Relaxed structures: In3GaSe4

In In3GaSe4, one Se atom in 16 (site 4 of 4) was replaced by S or Te. All runs used one cell of 32 atoms, in which the atoms and the lattice relaxed.

S substituting for Se (site 4 of 4) in In3GaSe4 (P3m1), 1 in 16, relaxed in PBE+D3(BJ) (GPAW):
{"group": "P3m1", "cell": {"a": 7.892, "c": 16.519}, "sites": [["Ga", "1b", "1/3", "2/3", 0.3333], ["Ga", "3d", 0.3337, 0.1668, 0.3332], ["In", "1a", 0, 0, 0.6649], ["In", "1a", 0, 0, 0.8332], ["In", "1b", "1/3", "2/3", 0.1748], ["In", "3d", 0.0006, 0.5003, 0.6661], ["In", "3d", 0.0032, 0.5016, 0.8345], ["In", "3d", 0.334, 0.167, 0.1747], ["S", "1b", "1/3", "2/3", 0.9046], ["Se", "1a", 0, 0, 0.095], ["Se", "1a", 0, 0, 0.4003], ["Se", "1b", "1/3", "2/3", 0.585], ["Se", "3d", 0.0001, 0.5, 0.4007], ["Se", "3d", 0.0005, 0.5002, 0.0942], ["Se", "3d", 0.3328, 0.1664, 0.9142], ["Se", "3d", 0.3343, 0.1671, 0.5853]]}

Te substituting for Se (site 4 of 4) in In3GaSe4 (P3m1), 1 in 16, relaxed in PBE+D3(BJ) (GPAW):
{"group": "P3m1", "cell": {"a": 7.946, "c": 16.625}, "sites": [["Ga", "1b", "1/3", "2/3", 0.3346], ["Ga", "3d", 0.3326, 0.1663, 0.3347], ["In", "1a", 0, 0, 0.6639], ["In", "1a", 0, 0, 0.8314], ["In", "1b", "1/3", "2/3", 0.1771], ["In", "3d", 0.3319, 0.166, 0.1771], ["In", "3d", 0.5007, 0.0014, 0.6626], ["In", "3d", 0.5023, 0.0046, 0.8295], ["Se", "1a", 0, 0, 0.0968], ["Se", "1a", 0, 0, 0.4012], ["Se", "1b", "1/3", "2/3", 0.5843], ["Se", "3d", 0.3321, 0.166, 0.5835], ["Se", "3d", 0.3342, 0.1671, 0.9098], ["Se", "3d", 0.5, 0.0001, 0.4005], ["Se", "3d", 0.5005, 0.001, 0.0984], ["Te", "1b", "1/3", "2/3", 0.9227]]}
